Relaxed structures: Sc3CoAl3Ge2

In Sc3CoAl3Ge2, a fraction x of the Ge atoms was replaced by Si. Every composition used one cell of 9 atoms with 2 of these sites, and the atoms and the lattice relaxed.

Sc3CoAl3Ge2 (P-62m), relaxed in WC (Quantum ESPRESSO):
{"group": "P-62m", "cell": {"a": 6.605, "c": 3.936}, "sites": [["Al", "3g", 0, 0.7669, 0.5], ["Co", "1a", 0, 0, 0], ["Ge", "2d", "1/3", "2/3", 0.5], ["Sc", "3f", 0, 0.4022, 0]]}

Sc3CoAl3Ge2 (P-62m), relaxed in TM (VASP):
{"group": "P-62m", "cell": {"a": 6.591, "c": 3.953}, "sites": [["Al", "3g", 0, 0.7672, 0.5], ["Co", "1a", 0, 0, 0], ["Ge", "2d", "1/3", "2/3", 0.5], ["Sc", "3f", 0, 0.4038, 0]]}

Sc3CoAl3SiGe (P-6), relaxed in PBEsol (our DFT code):
{"group": "P-6", "cell": {"a": 6.566, "c": 3.93}, "sites": [["Al", "3k", 0.0034, 0.7674, 0.5], ["Co", "1a", 0, 0, 0], ["Ge", "1f", "2/3", "1/3", 0.5], ["Sc", "3j", 0.0021, 0.4055, 0], ["Si", "1d", "1/3", "2/3", 0.5]]}

Sc3CoAl3SiGe (P-6), relaxed in WC (Quantum ESPRESSO):
{"group": "P-6", "cell": {"a": 6.576, "c": 3.934}, "sites": [["Al", "3k", 0.003, 0.767, 0.5], ["Co", "1a", 0, 0, 0], ["Ge", "1f", "2/3", "1/3", 0.5], ["Sc", "3j", 0.0018, 0.4051, 0], ["Si", "1d", "1/3", "2/3", 0.5]]}

Sc3CoAl3SiGe (P-6), relaxed in TM (VASP):
{"group": "P-6", "cell": {"a": 6.556, "c": 3.944}, "sites": [["Al", "3k", 0.0032, 0.7673, 0.5], ["Co", "1a", 0, 0, 0], ["Ge", "1f", "2/3", "1/3", 0.5], ["Sc", "3j", 0.0024, 0.4079, 0], ["Si", "1d", "1/3", "2/3", 0.5]]}

Sc3CoAl3SiGe (P-6), relaxed in HSE06 (our DFT code):
{"group": "P-6", "cell": {"a": 6.591, "c": 3.957}, "sites": [["Al", "3k", 0.0034, 0.7677, 0.5], ["Co", "1a", 0, 0, 0], ["Ge", "1f", "2/3", "1/3", 0.5], ["Sc", "3j", 0.0022, 0.4032, 0], ["Si", "1d", "1/3", "2/3", 0.5]]}

Sc3CoAl3Si2 (P-62m), relaxed in TM (VASP):
{"group": "P-62m", "cell": {"a": 6.527, "c": 3.941}, "sites": [["Al", "3g", 0, 0.7642, 0.5], ["Co", "1a", 0, 0, 0], ["Sc", "3f", 0, 0.4086, 0], ["Si", "2d", "1/3", "2/3", 0.5]]}
